Relaxed structures: SrFe2As2

Films of SrFe2As2 with (101) faces were cut to different thicknesses. Each has the bulk's composition, and bare surfaces. The in-plane lattice was held at the bulk's, and all atoms relaxed.

The (101) surface of SrFe2As2 (I4/mmm), 3.8 Å film, relaxed in PBE (VASP) (doubtful):
5
Lattice="3.968 0 0 -1.984 6.1367 0 0 0 15.6494" pbc="T T F"
As 0 4.176 6.115
Fe 1.984 4.155 7.29
Sr 0 1.283 7.825
Fe 0 4.547 8.359
As 1.984 4.526 9.535

The (101) surface of SrFe2As2 (I4/mmm), 7.5 Å film, relaxed in PBE (VASP) (doubtful):
10
Lattice="3.968 0 0 -1.984 6.1367 0 0 0 19.4043" pbc="T T F"
As 0 4.92 6.83
Sr 0 1.664 7.445
Fe 1.984 4.412 7.757
Fe 0 4.386 9.235
As 1.984 0.548 9.639
As 1.984 3.3 9.765
Fe 1.984 5.6 10.169
Fe 0 5.573 11.647
Sr 0 2.185 11.959
As 1.984 5.066 12.574

The (101) surface of SrFe2As2 (I4/mmm), 11.3 Å film, relaxed in PBE (VASP) (doubtful):
15
Lattice="3.968 0 0 -1.984 6.1367 0 0 0 23.1592" pbc="T T F"
As 0 5.104 6.464
Fe 1.984 4.155 7.054
Sr 0 1.248 7.67
Fe 0 4.667 8.765
As 1.984 3.498 9.209
As 1.984 0.304 10.244
Fe 1.984 5.313 10.645
Sr 0 2.566 11.58
Fe 0 5.955 12.514
As 1.984 4.828 12.915
As 1.984 1.634 13.95
Fe 0 0.465 14.395
Sr 0 3.883 15.489
Fe 1.984 0.977 16.105
As 0 0.028 16.695
